Relaxed structures: YTl2BiS4

In YTl2BiS4, one Bi atom in 4 was replaced by Zr, Sn or Pb. All runs used one cell of 32 atoms, in which the atoms and the lattice relaxed.

YTl2BiS4 (P2/m), relaxed in r2SCAN+rVV10+SOC (our DFT code):
{"group": "P2/m", "cell": {"a": 7.043, "b": 4.039, "c": 7.727, "beta": 107.49}, "sites": [["Bi", "1g", 0.5, 0, 0.5], ["S", "2m", 0.2271, 0, 0.7039], ["S", "2n", 0.255, 0.5, 0.2902], ["Tl", "1a", 0, 0, 0], ["Tl", "1e", 0.5, 0.5, 0], ["Y", "1f", 0, 0.5, 0.5]]}

YTl2BiS4 (P2/m), relaxed in LDA (CP2K):
{"group": "P2/m", "cell": {"a": 6.941, "b": 3.983, "c": 7.577, "beta": 107.6}, "sites": [["Bi", "1g", 0.5, 0, 0.5], ["S", "2m", 0.2259, 0, 0.7059], ["S", "2n", 0.2522, 0.5, 0.2871], ["Tl", "1a", 0, 0, 0], ["Tl", "1e", 0.5, 0.5, 0], ["Y", "1f", 0, 0.5, 0.5]]}

Zr substituting for Bi in YTl2BiS4 (P2/m), 1 in 4, relaxed in r2SCAN (our DFT code):
{"group": "C2/m", "cell": {"a": 13.886, "b": 16.028, "c": 8.924, "beta": 121.49}, "sites": [["Bi", "2d", 0, 0.5, 0.5], ["Bi", "4h", 0, 0.2523, 0.5], ["S", "4i", 0.2206, 0, 0.6919], ["S", "4i", 0.2372, 0.5, 0.6972], ["S", "8j", 0.0148, 0.1157, 0.3085], ["S", "8j", 0.0194, 0.3749, 0.2914], ["S", "8j", 0.238, 0.2521, 0.6999], ["Tl", "2a", 0, 0, 0], ["Tl", "2b", 0, 0.5, 0], ["Tl", "4g", 0, 0.2495, 0], ["Tl", "8j", 0.2497, 0.1248, 0.002], ["Y", "8j", 0.2477, 0.1247, 0.5018], ["Zr", "2c", 0, 0, 0.5]]}

Zr substituting for Bi in YTl2BiS4 (P2/m), 1 in 4, relaxed in PBEsol (our DFT code):
{"group": "C2/m", "cell": {"a": 13.714, "b": 15.836, "c": 8.748, "beta": 121.68}, "sites": [["Bi", "2d", 0, 0.5, 0.5], ["Bi", "4h", 0, 0.2526, 0.5], ["S", "4i", 0.2219, 0, 0.6963], ["S", "4i", 0.2391, 0.5, 0.7014], ["S", "8j", 0.0133, 0.1157, 0.3039], ["S", "8j", 0.0186, 0.375, 0.2866], ["S", "8j", 0.2398, 0.2525, 0.7043], ["Tl", "2a", 0, 0, 0], ["Tl", "2b", 0, 0.5, 0], ["Tl", "4g", 0, 0.2482, 0], ["Tl", "8j", 0.2494, 0.1246, 0.0011], ["Y", "8j", 0.2472, 0.1246, 0.5021], ["Zr", "2c", 0, 0, 0.5]]}

Zr substituting for Bi in YTl2BiS4 (P2/m), 1 in 4, relaxed in r2SCAN+rVV10+SOC (our DFT code):
{"group": "C2/m", "cell": {"a": 13.848, "b": 16.055, "c": 8.74, "beta": 121.65}, "sites": [["Bi", "2d", 0, 0.5, 0.5], ["Bi", "4h", 0, 0.2529, 0.5], ["S", "4i", 0.2216, 0, 0.6959], ["S", "4i", 0.2394, 0.5, 0.7029], ["S", "8j", 0.0137, 0.1148, 0.304], ["S", "8j", 0.0195, 0.3744, 0.2861], ["S", "8j", 0.2405, 0.252, 0.7051], ["Tl", "2a", 0, 0, 0], ["Tl", "2b", 0, 0.5, 0], ["Tl", "4g", 0, 0.2475, 0], ["Tl", "8j", 0.2498, 0.1249, 0.0029], ["Y", "8j", 0.2469, 0.1246, 0.5008], ["Zr", "2c", 0, 0, 0.5]]}

Zr substituting for Bi in YTl2BiS4 (P2/m), 1 in 4, relaxed in LDA (CP2K):
{"group": "C2/m", "cell": {"a": 13.583, "b": 15.698, "c": 8.653, "beta": 121.71}, "sites": [["Bi", "2d", 0, 0.5, 0.5], ["Bi", "4h", 0, 0.2527, 0.5], ["S", "4i", 0.2223, 0, 0.6971], ["S", "4i", 0.2405, 0.5, 0.7027], ["S", "8j", 0.0132, 0.1151, 0.3023], ["S", "8j", 0.0187, 0.375, 0.2832], ["S", "8j", 0.2414, 0.2526, 0.706], ["Tl", "2a", 0, 0, 0], ["Tl", "2b", 0, 0.5, 0], ["Tl", "4g", 0, 0.2468, 0], ["Tl", "8j", 0.25, 0.1247, 0.0019], ["Y", "8j", 0.2471, 0.1246, 0.5023], ["Zr", "2c", 0, 0, 0.5]]}

Sn substituting for Bi in YTl2BiS4 (P2/m), 1 in 4, relaxed in r2SCAN (our DFT code):
{"group": "C2/m", "cell": {"a": 14.098, "b": 16.167, "c": 8.825, "beta": 122.38}, "sites": [["Bi", "2d", 0, 0.5, 0.5], ["Bi", "4h", 0, 0.2483, 0.5], ["S", "4i", 0.2297, 0, 0.6985], ["S", "4i", 0.2371, 0.5, 0.7004], ["S", "8j", 0.0169, 0.1208, 0.2983], ["S", "8j", 0.0186, 0.3745, 0.2925], ["S", "8j", 0.2376, 0.2504, 0.7012], ["Sn", "2c", 0, 0, 0.5], ["Tl", "2a", 0, 0, 0], ["Tl", "2b", 0, 0.5, 0], ["Tl", "4g", 0, 0.2472, 0], ["Tl", "8j", 0.2497, 0.1246, 0.998], ["Y", "8j", 0.25, 0.1247, 0.5013]]}

Sn substituting for Bi in YTl2BiS4 (P2/m), 1 in 4, relaxed in PBEsol (our DFT code):
{"group": "C2/m", "cell": {"a": 13.959, "b": 15.965, "c": 8.674, "beta": 122.68}, "sites": [["Bi", "2d", 0, 0.5, 0.5], ["Bi", "4h", 0, 0.2483, 0.5], ["S", "4i", 0.2317, 0, 0.702], ["S", "4i", 0.2386, 0.5, 0.7041], ["S", "8j", 0.0159, 0.1208, 0.2934], ["S", "8j", 0.0174, 0.3743, 0.2881], ["S", "8j", 0.2391, 0.2504, 0.7048], ["Sn", "2c", 0, 0, 0.5], ["Tl", "2a", 0, 0, 0], ["Tl", "2b", 0, 0.5, 0], ["Tl", "4g", 0, 0.2469, 0], ["Tl", "8j", 0.2498, 0.1246, 0.9984], ["Y", "8j", 0.25, 0.3753, 0.4987]]}

Sn substituting for Bi in YTl2BiS4 (P2/m), 1 in 4, relaxed in r2SCAN+rVV10+SOC (our DFT code):
{"group": "C2/m", "cell": {"a": 14.024, "b": 16.054, "c": 8.745, "beta": 122.55}, "sites": [["Bi", "2d", 0, 0.5, 0.5], ["Bi", "4h", 0, 0.2483, 0.5], ["S", "4i", 0.2302, 0, 0.701], ["S", "4i", 0.2386, 0.5, 0.7035], ["S", "8j", 0.0157, 0.1201, 0.2951], ["S", "8j", 0.0178, 0.3743, 0.2882], ["S", "8j", 0.239, 0.2505, 0.7041], ["Sn", "2c", 0, 0, 0.5], ["Tl", "2a", 0, 0, 0], ["Tl", "2b", 0, 0.5, 0], ["Tl", "4g", 0, 0.2469, 0], ["Tl", "8j", 0.2499, 0.1247, 0.9986], ["Y", "8j", 0.2499, 0.1247, 0.5014]]}

Sn substituting for Bi in YTl2BiS4 (P2/m), 1 in 4, relaxed in LDA (CP2K):
{"group": "C2/m", "cell": {"a": 13.842, "b": 15.818, "c": 8.582, "beta": 122.76}, "sites": [["Bi", "2d", 0, 0.5, 0.5], ["Bi", "4h", 0, 0.2483, 0.5], ["S", "4i", 0.2324, 0, 0.7029], ["S", "4i", 0.24, 0.5, 0.7057], ["S", "8j", 0.0158, 0.1202, 0.2915], ["S", "8j", 0.0174, 0.3742, 0.2851], ["S", "8j", 0.2406, 0.2505, 0.7063], ["Sn", "2c", 0, 0, 0.5], ["Tl", "2a", 0, 0, 0], ["Tl", "2b", 0, 0.5, 0], ["Tl", "4g", 0, 0.2465, 0], ["Tl", "8j", 0.2498, 0.1246, 0.9985], ["Y", "8j", 0.25, 0.3753, 0.4985]]}

Pb substituting for Bi in YTl2BiS4 (P2/m), 1 in 4, relaxed in r2SCAN (our DFT code):
{"group": "C2/m", "cell": {"a": 14.255, "b": 16.281, "c": 8.749, "beta": 122.84}, "sites": [["Bi", "2d", 0, 0.5, 0.5], ["Bi", "4h", 0, 0.2489, 0.5], ["Pb", "2c", 0, 0, 0.5], ["S", "4i", 0.2369, 0.5, 0.7032], ["S", "4i", 0.2442, 0, 0.7049], ["S", "8j", 0.0178, 0.3753, 0.2927], ["S", "8j", 0.0195, 0.1291, 0.2853], ["S", "8j", 0.2364, 0.2495, 0.7021], ["Tl", "2a", 0, 0, 0], ["Tl", "2b", 0, 0.5, 0], ["Tl", "4g", 0, 0.2502, 0], ["Tl", "8j", 0.2488, 0.1242, 0.9948], ["Y", "8j", 0.2499, 0.3753, 0.5005]]}

Pb substituting for Bi in YTl2BiS4 (P2/m), 1 in 4, relaxed in PBEsol (our DFT code):
{"group": "C2/m", "cell": {"a": 14.108, "b": 16.075, "c": 8.604, "beta": 123.24}, "sites": [["Bi", "2d", 0, 0.5, 0.5], ["Bi", "4h", 0, 0.2489, 0.5], ["Pb", "2c", 0, 0, 0.5], ["S", "4i", 0.2386, 0.5, 0.7067], ["S", "4i", 0.2458, 0, 0.7084], ["S", "8j", 0.0166, 0.3754, 0.2878], ["S", "8j", 0.0185, 0.1288, 0.2814], ["S", "8j", 0.2384, 0.2495, 0.706], ["Tl", "2a", 0, 0, 0], ["Tl", "2b", 0, 0.5, 0], ["Tl", "4g", 0, 0.2506, 0], ["Tl", "8j", 0.2487, 0.1241, 0.9952], ["Y", "8j", 0.2499, 0.1248, 0.4996]]}

Pb substituting for Bi in YTl2BiS4 (P2/m), 1 in 4, relaxed in r2SCAN+rVV10+SOC (our DFT code):
{"group": "C2/m", "cell": {"a": 14.185, "b": 16.17, "c": 8.657, "beta": 123.1}, "sites": [["Bi", "2d", 0, 0.5, 0.5], ["Bi", "4h", 0, 0.2487, 0.5], ["Pb", "2c", 0, 0, 0.5], ["S", "4i", 0.2386, 0.5, 0.7064], ["S", "4i", 0.2452, 0, 0.708], ["S", "8j", 0.0167, 0.3753, 0.288], ["S", "8j", 0.0183, 0.1286, 0.2813], ["S", "8j", 0.2381, 0.2496, 0.7055], ["Tl", "2a", 0, 0, 0], ["Tl", "2b", 0, 0.5, 0], ["Tl", "4g", 0, 0.2504, 0], ["Tl", "8j", 0.2489, 0.1241, 0.9952], ["Y", "8j", 0.25, 0.1247, 0.4996]]}

Pb substituting for Bi in YTl2BiS4 (P2/m), 1 in 4, relaxed in HSE06 (our DFT code):
{"group": "C2/m", "cell": {"a": 14.24, "b": 16.249, "c": 8.764, "beta": 122.83}, "sites": [["Bi", "2d", 0, 0.5, 0.5], ["Bi", "4h", 0, 0.2491, 0.5], ["Pb", "2c", 0, 0, 0.5], ["S", "4i", 0.2359, 0.5, 0.7008], ["S", "4i", 0.2433, 0, 0.7044], ["S", "8j", 0.0179, 0.3753, 0.2938], ["S", "8j", 0.0195, 0.1288, 0.2875], ["S", "8j", 0.2358, 0.2495, 0.7004], ["Tl", "2a", 0, 0, 0], ["Tl", "2b", 0, 0.5, 0], ["Tl", "4g", 0, 0.2487, 0], ["Tl", "8j", 0.2493, 0.1244, 0.9954], ["Y", "8j", 0.2496, 0.3752, 0.4999]]}

Pb substituting for Bi in YTl2BiS4 (P2/m), 1 in 4, relaxed in LDA (CP2K):
{"group": "C2/m", "cell": {"a": 13.973, "b": 15.919, "c": 8.51, "beta": 123.27}, "sites": [["Bi", "2d", 0, 0.5, 0.5], ["Bi", "4h", 0, 0.2487, 0.5], ["Pb", "2c", 0, 0, 0.5], ["S", "4i", 0.2401, 0.5, 0.708], ["S", "4i", 0.245, 0, 0.7087], ["S", "8j", 0.0168, 0.3753, 0.2846], ["S", "8j", 0.018, 0.1275, 0.2802], ["S", "8j", 0.24, 0.2498, 0.7075], ["Tl", "2a", 0, 0, 0], ["Tl", "2b", 0, 0.5, 0], ["Tl", "4g", 0, 0.25, 0], ["Tl", "8j", 0.2492, 0.1241, 0.9963], ["Y", "8j", 0.2496, 0.1246, 0.4998]]}
